MnSiN2 (P63/mmc)

MnSiN2 was modelled from CoCN2 (P63/mmc) by replacing Co by Mn, then replacing C by Si.

Method
r2SCAN: meta-GGA DFT (our DFT code), gave the structure
PBEsol: plane-wave DFT (our DFT code), relaxed for itself

Computing times, on virtual CPUs of a shared AMD EPYC server
Method | k-points | One run
r2SCAN (our DFT code) | 12×12×4 | 42 s on 1 CPU
PBEsol (our DFT code) | 12×12×4 | 34 s on 1 CPU
MS2 (VASP) | 12×12×4 | not given
r2SCAN+SOC (VASP) | 12×12×4 | not given
rMS-RPBEl (VASP) | 12×12×4 | not given
HSE06 (our DFT code) | 11×11×4 | 42 s on 8 CPUs
HISS (our DFT code) | 11×11×4 | 32 s on 8 CPUs
RPA@PBEsol (VASP) | n/a | not given
PBEsol+DMFT (w2dynamics) | 20×20×4 | not given
One run is the wall time to compute the 8-atom cell from scratch, at fixed geometry with those k-points, plus any analysis of its bands, orbitals and charges, which differs between methods. The RPA's time for a cell covers about twenty starts of its program, on the primitive cell and several k-meshes, which count as one run. DMFT's k-points and times are for primitive cells, which can have fewer atoms, and one run covers its bands and all the iterations of its loop.

The cell's proportions changed by 39% as it relaxed. A machine-learned potential finds that this structure, once disturbed, distorts and gains at least 62 meV per atom. r2SCAN tends to overstate a metal's moments. The formation energy's elemental references include antiferromagnetic fcc Mn. Bulk MnSiN2 was computed with parallel spins. At its relaxed geometry under PBEsol, the lower of two antiparallel starts ends about 105 meV per magnetic atom lower, so the moment, gap and stability given are not the ground state's. That test may not hold for r2SCAN, which finds much larger moments.

Structure
The crystal is hexagonal (P63/mmc). Its primitive cell in POSCAR format:
MnSiN2
1.0
2.8796 0 0
-1.4398 2.4938 0
0 0 11.2216
Si N Mn
2 4 2
Direct
0.3333 0.6667 0.25
0.6667 0.3333 0.75
0.3333 0.6667 0.094
0.6667 0.3333 0.906
0.6667 0.3333 0.594
0.3333 0.6667 0.406
0 0 0
0 0 0.5

Properties
Property | Method and value
Formation energy (eV/atom) | r2SCAN gives −0.308, PBEsol gives −0.254
Spin moment per atom (μB) | r2SCAN gives 0.75, PBEsol gives 0.63
Volume per atom (Å³) | r2SCAN gives 10.07, PBEsol gives 9.70
Bulk modulus (GPa) | r2SCAN gives 219, PBEsol gives 200

It has no band gap in r2SCAN, and the states at the Fermi level are mainly N p, Si p and Mn d. The hybrid HSE06 in our DFT code disagrees on the formation energy, giving −0.030 eV/atom. rMS-RPBEl in the program VASP disagrees on the formation energy, giving −0.061 eV/atom. Dynamical mean-field theory (PBEsol+DMFT in w2dynamics; U = 6.8 eV and J = 0.76 eV on Mn d; a static U of 6 eV on N p) describes the paramagnet at 600 K. Such results depend on U and J, and a gap is typically 0.6 eV off. The paramagnet is an insulator, whose states are 37% Mn d just below the gap and 29% just above. It has a gap of about 0.2 eV and unscreened d moments of up to 2.9 μB.

Experiment
A sample of this composition has been made, with a cell that fits Pna21 (Kautzsch et al., 2023).

Stability
At 0 K, PBEsol finds no imaginary vibration at the zone centre, though the machine-learned potential SevenNet-l3i5 finds it unstable, with imaginary vibration in a supercell of 32 atoms (down to 272i cm⁻¹). The RPA's numerical error is about 5 meV per atom in a crystal with a clear gap and 15 in one without (40 in a magnetic metal), or at times three times that, so it doesn't resolve smaller differences. Its formation energies count from magnetic elements whose own energies can be 0.1 to 0.2 eV per atom off. In RPA@PBEsol (VASP), at the r2SCAN geometry and so with some strain energy, this crystal's formation energy from the elements is −0.076 eV/atom.